Relaxed structures: Ni3In

The amount of Ag in Ni3In was varied, by putting it in place of one Ni atom in cells of 24, 16 and 8 atoms. In each cell the atoms and the lattice relaxed.

Ni3In (P63/mmc), spin-polarized, relaxed in HSE06 (doubtful):
{"group": "P6_3/mmc", "cell": {"a": 5.387, "c": 4.287}, "sites": [["In", "2d", "1/3", "2/3", 0.75], ["Ni", "6h", 0.1613, 0.3225, 0.25]]}

Ag substituting for Ni in Ni3In (P63/mmc), 5.56% Ag, spin-polarized, relaxed in r2SCAN:
24
Lattice="5.352 0 4.2196 -2.6763 4.5863 4.22 -2.6763 -4.5863 4.22" pbc="T T T"
Ni 0.012 -1.431 3.146
Ni 1.235 0.713 3.149
Ni -1.219 0.725 3.168
In -0.002 -3.107 5.203
Ni -1.281 -0.716 5.228
Ni 1.273 -0.723 5.218
Ni -2.676 -3.135 5.275
Ni 4.12 -0.715 5.264
Ni 0.01 1.417 5.274
In -2.676 1.52 5.275
In 2.677 1.479 5.346
Ni -1.445 3.871 5.286
Ni 1.44 -3.873 7.401
In -2.736 -1.505 7.409
Ag 0 -1.482 7.385
In 2.735 -1.505 7.36
Ni -4.134 0.725 7.382
Ni -1.275 0.771 7.364
Ni 1.274 0.771 7.406
In 0 3.065 7.385
Ni 2.664 3.155 7.403
Ni 1.281 -0.716 9.542
Ni -0.011 1.417 9.496
Ni -1.273 -0.723 9.552

Ag substituting for Ni in Ni3In (P63/mmc), 5.56% Ag, spin-polarized, relaxed in PBEsol:
24
Lattice="5.3236 0 4.2031 -2.6631 4.5651 4.2047 -2.6631 -4.5651 4.2047" pbc="T T T"
Ni 0.014 -1.431 3.143
Ni 1.234 0.715 3.146
Ni -1.223 0.721 3.164
In -0.01 -3.093 5.188
Ni -1.283 -0.715 5.218
Ni 1.269 -0.722 5.207
Ni 4.093 -0.713 5.244
Ni -2.663 -3.111 5.256
Ni 0.009 1.415 5.262
In -2.663 1.521 5.256
In 2.67 1.472 5.322
Ni -1.433 3.852 5.266
In 2.724 -1.505 7.332
Ni -4.103 0.721 7.347
Ni -1.273 0.767 7.338
Ni 1.427 -3.85 7.364
In -2.727 -1.505 7.383
Ag -0.001 -1.476 7.357
Ni 1.27 0.767 7.376
In -0.001 3.058 7.357
Ni 2.647 3.134 7.367
Ni -1.272 -0.722 9.508
Ni 1.28 -0.715 9.497
Ni -0.012 1.415 9.453

Ag substituting for Ni in Ni3In (P63/mmc), 5.56% Ag, spin-polarized, relaxed in HSE06 (doubtful):
24
Lattice="5.4652 0 4.324 -2.7656 4.6814 4.3659 -2.7656 -4.6814 4.3659" pbc="T T T"
Ni 1.137 0.687 3.23
Ni -0.013 -1.571 3.308
Ni -1.354 0.77 3.351
In -0.052 -3.18 5.399
Ni 1.299 -0.765 5.35
Ni -1.346 -0.723 5.401
Ni 4.234 -0.686 5.407
Ni -0.014 1.428 5.441
Ni -2.771 -3.076 5.454
In 2.741 1.501 5.466
In -2.771 1.605 5.454
Ni -1.546 3.995 5.458
In 2.776 -1.531 7.542
Ni 1.551 -3.995 7.636
Ag -0.039 -1.48 7.616
Ni -4.188 0.77 7.556
Ni -1.417 0.803 7.614
Ni 1.34 0.803 7.618
In -0.039 3.127 7.616
Ni 2.702 3.11 7.557
In -2.853 -1.531 7.689
Ni 1.269 -0.723 9.83
Ni -0.063 1.428 9.791
Ni -1.376 -0.765 9.881

Ag substituting for Ni in Ni3In (P63/mmc), 8.33% Ag, spin-polarized, relaxed in r2SCAN:
16
Lattice="5.3842 0 0 -2.6921 4.5885 0 0 0 8.4848" pbc="T T T"
In 2.692 1.48 0.973
Ni -1.412 3.865 1.007
Ni 1.412 3.865 1.007
Ni 0 1.424 1.077
Ni 1.274 0.778 3.182
Ni 4.11 0.778 3.182
In 0 3.118 3.182
Ag 2.692 3.115 3.182
Ni 0 1.424 5.286
In 2.692 1.48 5.39
Ni -1.412 3.865 5.357
Ni 1.412 3.865 5.357
Ni 1.22 0.715 7.424
Ni 4.164 0.715 7.424
In 0 3.054 7.424
Ni 2.692 3.167 7.424

Ag substituting for Ni in Ni3In (P63/mmc), 8.33% Ag, spin-polarized, relaxed in PBEsol:
16
Lattice="5.3644 0 0 -2.6822 4.5652 0 0 0 8.4355" pbc="T T T"
In 2.682 1.473 0.969
Ni -1.405 3.843 1.005
Ni 1.405 3.843 1.005
Ni 0 1.422 1.073
Ni 1.273 0.778 3.163
Ni 4.091 0.778 3.163
In 0 3.102 3.163
Ag 2.682 3.105 3.163
Ni 0 1.422 5.254
Ni -1.405 3.843 5.322
Ni 1.405 3.843 5.322
In 2.682 1.473 5.358
Ni 1.223 0.713 7.381
Ni 4.142 0.713 7.381
In 0 3.037 7.381
Ni 2.682 3.137 7.381

Ag substituting for Ni in Ni3In (P63/mmc), 8.33% Ag, spin-polarized, relaxed in HSE06 (doubtful):
16
Lattice="5.7046 0 0 -2.8523 4.5715 0 0 0 8.7449" pbc="T T T"
In 2.852 1.437 1.008
Ni -1.488 3.781 1.029
Ni 1.488 3.781 1.029
Ni 0 1.342 1.073
Ni 1.353 0.802 3.279
Ni 4.352 0.802 3.279
In 0 3.13 3.279
Ag 2.852 3.12 3.279
Ni 0 1.342 5.486
Ni -1.488 3.781 5.53
Ni 1.488 3.781 5.53
In 2.852 1.437 5.551
Ni 1.375 0.824 7.652
Ni 4.33 0.824 7.652
In 0 3.115 7.652
Ni 2.852 3.272 7.652

Ag substituting for Ni in Ni3In (P63/mmc), 16.7% Ag, spin-polarized, relaxed in r2SCAN:
8
Lattice="0 0 4.2884 5.4802 0 0 -2.7401 4.5978 0" pbc="T T T"
Ni 0 1.41 1.072
In 2.74 1.422 1.072
Ni -1.407 3.861 1.072
Ni 1.407 3.861 1.072
Ni 1.258 0.792 3.216
Ni 4.222 0.792 3.216
In 0 3.126 3.216
Ag 2.74 3.128 3.216

Ag substituting for Ni in Ni3In (P63/mmc), 16.7% Ag, spin-polarized, relaxed in PBEsol:
8
Lattice="0 0 4.2672 5.4541 0 0 -2.7271 4.5781 0" pbc="T T T"
Ni 0 1.412 1.067
In 2.727 1.421 1.067
Ni -1.402 3.846 1.067
Ni 1.402 3.846 1.067
Ni 1.26 0.784 3.2
Ni 4.194 0.784 3.2
In 0 3.106 3.2
Ag 2.727 3.114 3.2

Ag substituting for Ni in Ni3In (P63/mmc), 16.7% Ag, spin-polarized, relaxed in HSE06 (doubtful):
8
Lattice="0 0 4.4004 5.6604 0 0 -2.8302 4.6904 0" pbc="T T T"
Ni 0 1.42 1.1
In 2.83 1.472 1.1
Ni -1.481 3.949 1.1
Ni 1.481 3.949 1.1
Ni 1.349 0.798 3.3
Ni 4.312 0.798 3.3
In 0 3.178 3.3
Ag 2.83 3.197 3.3
